Relaxed structures: PbGePAs

In PbGePAs at 2 GPa, every Pb atom was replaced by Zn or Cd. Each began in the structure of PbGePAs, and the atoms and the lattice relaxed at 2 GPa within its symmetry.

ZnGePAs (R3m), at 2 GPa, relaxed in PBE+D3(BJ) (GPAW):
{"group": "R3m", "cell": {"a": 3.894, "c": 18.939}, "sites": [["As", "3a", 0, 0, 0.1208], ["Ge", "3a", 0, 0, 0.5105], ["P", "3a", 0, 0, 0.6305], ["Zn", "3a", 0, 0, 0.9882]]}

CdGePAs (R3m), at 2 GPa, relaxed in PBE+D3(BJ) (GPAW):
{"group": "R3m", "cell": {"a": 4.063, "c": 19.763}, "sites": [["As", "3a", 0, 0, 0.8741], ["Cd", "3a", 0, 0, 0.0084], ["Ge", "3a", 0, 0, 0.4908], ["P", "3a", 0, 0, 0.3767]]}
